Computed properties of Ce2S2Cl5 (Cmmm)

This crystal was built from U2O2Cl5 (Cmmm) by replacing U by Ce, then replacing O by S.

PBEsol: plane-wave DFT (VASP), gave the structure
SevenNet-0: machine-learned potential, relaxed for itself
GAM: plane-wave DFT (VASP), at the PBEsol geometry

Computing times, on virtual CPUs of a shared AMD EPYC server
Method | k-points | One run
PBEsol (VASP) | 4×4×7 | 3.8 min on 6 CPUs
GAM (VASP) | 4×4×7 | 5.5 min on 6 CPUs
SevenNet-0 | n/a | under 1 s on 1 CPU
One run is the wall time to compute the 9-atom cell from scratch, at fixed geometry with those k-points, plus any analysis of its bands, orbitals and charges, which differs between methods.

The cell's proportions changed by 28% as it relaxed. A machine-learned potential finds that this structure, once disturbed, distorts and gains at least 18 meV per atom. PBEsol often misses the gap of magnetic compounds like this one. The formation energy's elemental references include the S8 molecule. GAM is a nonseparable gradient functional of the Minnesota family, made for molecules, including those with transition metals. The density of states is a broadened average over interpolated bands, and can be 20% or more from the value at the Fermi level itself. The spins were started parallel, and another order may lie lower.

Property | PBEsol | SevenNet-0 | GAM
Formation energy (eV/atom) | −1.561 | −1.756 | n/a
Spin moment per atom (μB) | 0.10 | n/a | 0.00
Volume per atom (Å³) | 33.58 | 34.54 | n/a
Bulk modulus (GPa) | n/a | 23 | n/a
Density of states at E_F (states/eV per atom) | 0.99 | n/a | 1.17

It has no band gap in PBEsol. PBEsol in our DFT code has no result, as its electronic state failed the program's own checks. PBEsol+D3(BJ)-ATM in our DFT code has no result, as its electronic state failed the program's own checks.

At 0 K, SevenNet-0 finds a vibration that is very soft or unstable.

The crystal is orthorhombic (Cmmm). Its primitive cell in POSCAR format:
Ce2S2Cl5
1.0
0 -4.1989 -6.8524
0 -4.1989 6.8524
-5.2525 0 0
S Cl Ce
2 5 2
Direct
0.1908 0.8092 0.5
0.8092 0.1908 0.5
0.8289 0.5495 0
0.1711 0.4505 0
0 0 0
0.5495 0.8289 0
0.4505 0.1711 0
0.1994 0.8006 0
0.8006 0.1994 0